Nb4Ni3Zn5 (P63/mmc)

The starting structure is that of NbZn2 (P63/mmc), with the Zn on one of its sites replaced by Ni.

Method
VASP relaxed the atoms and the lattice in PBE, with PBE PAW potentials (Ni_pv, Zn, Nb_pv), a 520 eV cutoff, Gaussian smearing of 0.1 eV and 6×6×2 k-points along the computed cell's own vectors. The spins are collinear and spin–orbit coupling is left out, so no moment has an orbital part. An atom's moment is the part within a sphere round it, so the atoms' moments needn't add up to the cell's. In a test, a search of spin orders like the one below ended with antiparallel spins for three in four known antiferromagnets, and with parallel ones for seven in eight ferromagnets.

Computing times, on virtual CPUs of a shared Intel Xeon server
Method | k-points | Work | Runs | Total CPU time
PBE (VASP) | 6×6×2 | 1 cell of 24 atoms, relaxed | 4 | 6.6 h
A total includes any relaxation, mostly from another method's geometry, and further runs for band edges, spin states, other properties or references, whose cells and meshes can differ.

The PBE formation energy is against the pure elements, each relaxed by the same method, and has no fitted corrections. In a test on known compounds, such values lay typically 0.05 eV per atom from measured enthalpies, and over 0.18 in one case of ten. It doesn't show whether the crystal is stable against other compounds.

Structure
The crystal is hexagonal, P63/mmc (No. 194), with a = 4.960 Å, c = 16.157 Å. These and the sites are of the conventional cell, and the computed one has 24 atoms.

Element | Site | Position | Spin moment in PBE (μB)
Ni | 6g | 0, 1/2, 0 | 0.00
Zn | 6h | 0.1621, 0.3241, 1/4 | 0.00
Zn | 4f | 1/3, 2/3, 0.1221 | 0.00
Nb | 4f | 2/3, 1/3, 0.1516 | 0.00
Nb | 4e | 0, 0, 0.0864 | 0.01

Results
Net spin moment of the 24-atom cell: PBE gives 0.07 μB
Formation energy: PBE gives −0.143 eV/atom
Volume: PBE gives 14.34 Å³ per atom

In PBE the state given has no atom with a moment of 0.1 μB or more, and no gap or one of under 0.1 eV. Its spins started with sizes of 1.5 μB on Ni. The crystal was first relaxed from a start with parallel spins, and two other patterns of signs were then tried at that geometry. The first state is the one given. The nearest other had no atom with a moment of 0.1 μB or more, with a net moment of 0.00 μB for this cell, and lay within 1 meV per atom of Ni of it, above or below. So small a difference leaves the true order open. The relaxation kept the symmetry of the atoms and their starting spins. Any distortions of under 0.02 Å were then averaged out.